Relaxed structures: PrCo2Si2

Biaxial strain was applied to PrCo2Si2 in the (001) plane. Positive strain is tensile. The atoms and the rest of the lattice relaxed, so that the only stress is the imposed one.

PrCo2Si2 (I4/mmm), -1.6% biaxial strain in the (001) plane, spin-polarized, relaxed in PBE (VASP) (doubtful: the cells may be in different spin or electronic states, so their differences needn't come from the stated change):
{"group": "I4/mmm", "cell": {"a": 3.886, "c": 9.95}, "sites": [["Co", "4d", 0, 0.5, 0.25], ["Pr", "2a", 0, 0, 0], ["Si", "4e", 0, 0, 0.3698]]}

PrCo2Si2 (I4/mmm), -0.8% biaxial strain in the (001) plane, spin-polarized, relaxed in PBE (VASP) (doubtful: the reference from which the result counts may be unsound):
{"group": "I4/mmm", "cell": {"a": 3.917, "c": 9.873}, "sites": [["Co", "4d", 0, 0.5, 0.25], ["Pr", "2a", 0, 0, 0], ["Si", "4e", 0, 0, 0.3695]]}

PrCo2Si2 (I4/mmm), +0.8% biaxial strain in the (001) plane, spin-polarized, relaxed in PBE (VASP) (doubtful: the reference from which the result counts may be unsound):
{"group": "I4/mmm", "cell": {"a": 3.98, "c": 9.701}, "sites": [["Co", "4d", 0, 0.5, 0.25], ["Pr", "2a", 0, 0, 0], ["Si", "4e", 0, 0, 0.3676]]}

PrCo2Si2 (I4/mmm), +1.6% biaxial strain in the (001) plane, other dimensions held, spin-polarized, relaxed in PBE (VASP) (doubtful: the cells may be in different spin or electronic states, so their differences needn't come from the stated change):
{"group": "I4/mmm", "cell": {"a": 4.012, "c": 9.801}, "sites": [["Co", "4d", 0, 0.5, 0.25], ["Pr", "2a", 0, 0, 0], ["Si", "4e", 0, 0, 0.3663]]}
